Relaxed structures: YAlN2

Films of YAlN2 with (010) faces were cut to different thicknesses. Each has the bulk's composition, and bare surfaces. Indices refer to the conventional cell of the ordered crystal (Pna21). The in-plane lattice was held at the bulk's, and all atoms relaxed.

YAlN2 (Pna21), relaxed in r2SCAN+D3(BJ)-ATM:
{"group": "Pna2_1", "cell": {"a": 5.941, "b": 6.988, "c": 5.246}, "sites": [["Al", "4a", 0.0705, 0.1269, 0.003], ["N", "4a", 0.04, 0.0996, 0.3584], ["N", "4a", 0.1111, 0.6515, 0.4266], ["Y", "4a", 0.1058, 0.6209, 0.982]]}

The (010) surface of YAlN2 (Pna21), 3.5 Å film, relaxed in HSE06:
8
Lattice="5.2406 0 0 0 5.9571 0 0 0 15.0992" pbc="T T F"
Y 2.689 0.542 6.541
N 0.48 0.639 6.777
N 3.387 2.551 6.843
Al 5.13 2.295 7.179
Al 2.509 3.662 7.921
N 0.767 3.406 8.256
N 3.101 5.318 8.323
Y 0.069 5.415 8.558

The (010) surface of YAlN2 (Pna21), 3.5 Å film, relaxed in PBEsol:
8
Lattice="5.2146 0 0 0 5.9472 0 0 0 15.0992" pbc="T T F"
Y 2.687 0.521 6.526
N 0.482 0.624 6.773
N 3.354 2.542 6.817
Al 5.105 2.291 7.174
Al 2.498 3.656 7.925
N 0.747 3.405 8.283
N 3.09 5.323 8.327
Y 0.08 5.426 8.574

The (010) surface of YAlN2 (Pna21), 3.5 Å film, relaxed in r2SCAN:
8
Lattice="5.2573 0 0 0 5.9572 0 0 0 15.0992" pbc="T T F"
Y 2.7 0.535 6.53
N 0.481 0.639 6.773
N 3.398 2.552 6.843
Al 5.144 2.297 7.175
Al 2.516 3.661 7.925
N 0.77 3.405 8.256
N 3.11 5.318 8.326
Y 0.071 5.422 8.569

The (010) surface of YAlN2 (Pna21), 3.5 Å film, relaxed in r2SCAN+D3(BJ)-ATM:
8
Lattice="5.2446 0 0 0 5.9436 0 0 0 15.0992" pbc="T T F"
Y 2.698 0.53 6.526
N 0.477 0.633 6.768
N 3.388 2.552 6.834
Al 5.133 2.292 7.171
Al 2.51 3.651 7.928
N 0.766 3.392 8.265
N 3.099 5.311 8.331
Y 0.076 5.414 8.573

The (010) surface of YAlN2 (Pna21), 7.0 Å film, relaxed in HSE06:
16
Lattice="5.2406 0 0 0 5.9571 0 0 0 18.6025" pbc="T T F"
Y 2.702 0.624 6.535
N 0.481 0.703 6.54
N 3.369 2.621 6.974
Al 5.139 2.331 7.05
N 0.75 3.301 8.306
Y 0.101 5.392 8.325
Al 2.615 3.446 8.464
N 2.974 5.411 8.482
Al 2.615 0.468 10.138
N 2.974 2.432 10.121
N 0.75 0.322 10.297
Y 0.101 2.413 10.278
Al 5.139 5.309 11.552
N 3.369 5.6 11.629
Y 2.702 3.603 12.067
N 0.481 3.682 12.063

The (010) surface of YAlN2 (Pna21), 7.0 Å film, relaxed in PBEsol:
16
Lattice="5.2146 0 0 0 5.9472 0 0 0 18.6025" pbc="T T F"
Y 2.698 0.605 6.522
N 0.484 0.688 6.531
Al 5.118 2.326 7.043
N 3.335 2.609 6.962
N 0.74 3.305 8.312
Y 0.101 5.395 8.329
Al 2.61 3.448 8.467
N 2.958 5.413 8.473
Al 2.61 0.475 10.136
N 2.958 2.439 10.129
N 0.74 0.332 10.29
Y 0.101 2.421 10.273
Al 5.118 5.299 11.559
N 3.335 5.583 11.64
Y 2.698 3.579 12.081
N 0.484 3.661 12.072

The (010) surface of YAlN2 (Pna21), 7.0 Å film, relaxed in r2SCAN:
16
Lattice="5.2573 0 0 0 5.9572 0 0 0 18.6025" pbc="T T F"
Y 2.713 0.616 6.525
N 0.483 0.704 6.533
Al 5.156 2.334 7.04
N 3.383 2.622 6.975
N 0.758 3.299 8.298
Y 0.097 5.394 8.325
Al 2.622 3.449 8.463
N 2.979 5.411 8.486
Al 2.622 0.47 10.14
N 2.979 2.432 10.117
N 0.758 0.321 10.304
Y 0.097 2.415 10.277
Al 5.156 5.313 11.562
N 3.383 5.601 11.628
Y 2.713 3.595 12.077
N 0.483 3.682 12.069

The (010) surface of YAlN2 (Pna21), 7.0 Å film, relaxed in r2SCAN+D3(BJ)-ATM:
16
Lattice="5.2446 0 0 0 5.9436 0 0 0 18.6025" pbc="T T F"
Y 2.709 0.611 6.524
N 0.479 0.699 6.53
Al 5.144 2.33 7.038
N 3.372 2.619 6.971
N 0.755 3.291 8.299
Y 0.098 5.383 8.326
Al 2.617 3.442 8.463
N 2.972 5.4 8.487
Al 2.617 0.47 10.139
N 2.972 2.428 10.115
N 0.755 0.319 10.303
Y 0.098 2.411 10.276
Al 5.144 5.302 11.564
N 3.372 5.591 11.631
Y 2.709 3.583 12.079
N 0.479 3.671 12.072

The (010) surface of YAlN2 (Pna21), 10.5 Å film, relaxed in r2SCAN+D3(BJ)-ATM:
24
Lattice="5.2446 0 0 0 5.9436 0 0 0 22.1057" pbc="T T F"
Y 2.696 0.467 6.548
N 0.471 0.565 6.612
N 3.352 2.508 6.891
Al 5.124 2.216 7.037
N 0.74 3.184 8.295
Al 2.611 3.324 8.387
Y 0.1 5.282 8.439
N 2.97 5.27 8.532
N 3.027 2.314 9.989
Al 2.624 0.42 10.12
Y 0.102 2.311 10.274
N 0.781 0.226 10.401
N 3.403 5.717 11.704
Y 2.724 3.633 11.832
Al 0.002 5.523 11.986
N 0.405 3.629 12.116
N 0.348 0.673 13.574
Y 2.722 0.661 13.667
Al 5.233 2.62 13.718
N 3.362 2.76 13.811
Al 2.501 3.727 15.069
N 0.73 3.436 15.215
N 3.093 5.378 15.494
Y 0.074 5.477 15.557

The (010) surface of YAlN2 (Pna21), 14.0 Å film, relaxed in HSE06:
32
Lattice="5.2406 0 0 0 5.9571 0 0 0 25.609" pbc="T T F"
N 0.474 0.642 6.592
Y 2.69 0.557 6.555
N 3.354 2.574 6.929
Al 5.123 2.28 7.056
N 0.738 3.252 8.313
Al 2.61 3.395 8.423
Y 0.094 5.351 8.4
N 2.971 5.352 8.519
N 3.013 2.388 10.048
Al 2.61 0.469 10.12
N 0.749 0.288 10.343
Y 0.108 2.387 10.285
N 3.372 5.759 11.713
Y 2.727 3.669 11.938
Al 5.235 5.588 11.92
N 0.397 3.705 12.151
N 0.397 0.727 13.458
Y 2.727 0.691 13.671
Al 5.235 2.609 13.689
N 3.372 2.781 13.896
N 0.749 3.267 15.266
Y 0.108 5.365 15.324
Al 2.61 3.447 15.489
N 3.013 5.367 15.561
N 2.971 2.373 17.09
Al 2.61 0.417 17.186
Y 0.094 2.372 17.209
N 0.738 0.273 17.296
Al 5.123 5.259 18.553
N 3.354 5.553 18.68
N 0.474 3.621 19.016
Y 2.69 3.536 19.054

The (010) surface of YAlN2 (Pna21), 14.0 Å film, relaxed in PBEsol:
32
Lattice="5.2146 0 0 0 5.9472 0 0 0 25.609" pbc="T T F"
Y 2.684 0.535 6.534
N 0.475 0.623 6.577
N 3.319 2.559 6.908
Al 5.1 2.271 7.042
N 0.727 3.251 8.312
Al 2.603 3.394 8.415
Y 0.095 5.35 8.396
N 2.954 5.351 8.502
N 3 2.395 10.047
Al 2.604 0.475 10.109
N 0.739 0.295 10.333
Y 0.107 2.392 10.278
N 3.347 5.752 11.715
Y 2.715 3.66 11.938
Al 0.002 5.579 11.921
N 0.398 3.695 12.144
N 0.398 0.722 13.465
Y 2.715 0.687 13.671
Al 0.002 2.605 13.688
N 3.347 2.778 13.894
N 0.739 3.268 15.276
Y 0.107 5.366 15.331
Al 2.604 3.449 15.5
N 3 5.368 15.562
N 2.954 2.378 17.107
Al 2.603 0.42 17.194
Y 0.095 2.377 17.213
N 0.727 0.278 17.297
Al 5.1 5.245 18.567
N 3.319 5.532 18.701
N 0.475 3.596 19.032
Y 2.684 3.508 19.075

The (010) surface of YAlN2 (Pna21), 14.0 Å film, relaxed in r2SCAN:
32
Lattice="5.2573 0 0 0 5.9572 0 0 0 25.609" pbc="T T F"
Y 2.701 0.549 6.539
N 0.477 0.643 6.581
N 3.368 2.575 6.925
Al 5.141 2.284 7.042
N 0.745 3.249 8.303
Al 2.617 3.397 8.416
Y 0.091 5.352 8.394
N 2.977 5.351 8.517
N 3.02 2.387 10.038
Al 2.617 0.47 10.115
N 0.757 0.286 10.345
Y 0.104 2.388 10.282
N 3.388 5.763 11.706
Y 2.732 3.669 11.936
Al 5.25 5.588 11.92
N 0.396 3.708 12.155
N 0.396 0.73 13.454
Y 2.732 0.69 13.673
Al 5.25 2.609 13.689
N 3.388 2.784 13.903
N 0.757 3.265 15.264
Y 0.104 5.366 15.327
Al 2.617 3.448 15.494
N 3.02 5.365 15.571
N 2.977 2.372 17.092
Al 2.617 0.419 17.192
Y 0.091 2.373 17.215
N 0.745 0.27 17.306
Al 5.141 5.262 18.567
N 3.368 5.554 18.684
N 0.477 3.622 19.028
Y 2.701 3.528 19.07

The (010) surface of YAlN2 (Pna21), 14.0 Å film, relaxed in r2SCAN+D3(BJ)-ATM:
32
Lattice="5.2446 0 0 0 5.9436 0 0 0 25.609" pbc="T T F"
Y 2.697 0.543 6.544
N 0.472 0.637 6.584
N 3.357 2.571 6.928
Al 5.128 2.278 7.047
N 0.742 3.239 8.311
Al 2.611 3.39 8.423
Y 0.092 5.34 8.402
N 2.969 5.339 8.523
N 3.012 2.383 10.043
Al 2.612 0.47 10.118
N 0.756 0.285 10.349
Y 0.104 2.383 10.289
N 3.38 5.752 11.708
Y 2.726 3.662 11.937
Al 5.239 5.576 11.922
N 0.395 3.702 12.158
N 0.395 0.73 13.451
Y 2.726 0.69 13.672
Al 5.239 2.604 13.687
N 3.38 2.781 13.901
N 0.756 3.257 15.26
Y 0.104 5.355 15.32
Al 2.612 3.442 15.491
N 3.012 5.354 15.566
N 2.969 2.367 17.086
Al 2.611 0.418 17.186
Y 0.092 2.368 17.207
N 0.742 0.267 17.298
Al 5.128 5.25 18.562
N 3.357 5.543 18.681
N 0.472 3.609 19.025
Y 2.697 3.515 19.065
